Relaxed structures: TiTaO4

Films of TiTaO4 with (010) faces were cut to different thicknesses. Each has the bulk's composition, and bare surfaces. Indices refer to the conventional cell of the ordered crystal (Cmmm). On the tetragonal axes of the simpler crystal in which Ti and Ta aren't told apart, (010) is of the type {110}. The in-plane lattice was held at the bulk's, and all atoms relaxed.

TiTaO4 (Cmmm), spin-polarized, relaxed in PBEsol (VASP):
{"group": "Cmmm", "cell": {"a": 6.619, "b": 6.748, "c": 2.984}, "sites": [["O", "4g", 0.1985, 0, 0], ["O", "4j", 0, 0.298, 0.5], ["Ta", "2b", 0, 0.5, 0], ["Ti", "2d", 0, 0, 0.5]]}

The (010) surface of TiTaO4 (Cmmm), 6.7 Å film, spin-polarized, relaxed in PBEsol (VASP):
12
Lattice="2.9835 0 0 0 6.6187 0 0 0 19.1016" pbc="T T F"
O 1.492 0 6.426
Ta 0 0 7.61
O 0 2.015 7.75
O 0 4.604 7.75
Ti 1.492 3.309 8.137
O 1.492 0 9.07
O 1.492 3.309 10.032
Ti 1.492 0 10.965
O 0 1.294 11.352
O 0 5.324 11.352
Ta 0 3.309 11.492
O 1.492 3.309 12.676

The (010) surface of TiTaO4 (Cmmm), 10.1 Å film, spin-polarized, relaxed in PBEsol (VASP):
18
Lattice="2.9835 0 0 0 6.6187 0 0 0 22.4762" pbc="T T F"
O 1.492 0 6.557
O 0 2.026 7.687
O 0 4.593 7.687
Ta 0 0 7.753
Ti 1.492 3.309 7.97
O 1.492 0 9.177
O 1.492 3.309 9.818
Ti 1.492 0 11.238
O 0 1.325 11.238
Ta 0 3.309 11.238
O 0 5.294 11.238
O 1.492 3.309 12.658
O 1.492 0 13.299
Ti 1.492 3.309 14.506
Ta 0 0 14.723
O 0 2.026 14.79
O 0 4.593 14.79
O 1.492 0 15.919

The (010) surface of TiTaO4 (Cmmm), 13.5 Å film, spin-polarized, relaxed in PBEsol (VASP):
24
Lattice="2.9835 0 0 0 6.6187 0 0 0 25.8507" pbc="T T F"
O 1.492 0 6.485
Ta 0 0 7.683
O 0 2.028 7.704
O 0 4.59 7.704
Ti 1.492 3.309 8.051
O 1.492 0 9.101
O 1.492 3.309 9.903
Ti 1.492 0 11.125
O 0 1.329 11.177
O 0 5.29 11.177
Ta 0 3.309 11.338
O 1.492 3.309 12.709
O 1.492 0 13.142
Ta 0 0 14.513
O 0 1.981 14.673
Ti 1.492 3.309 14.726
O 0 4.638 14.673
O 1.492 0 15.948
O 1.492 3.309 16.75
Ti 1.492 0 17.8
O 0 1.281 18.147
O 0 5.338 18.147
Ta 0 3.309 18.168
O 1.492 3.309 19.366
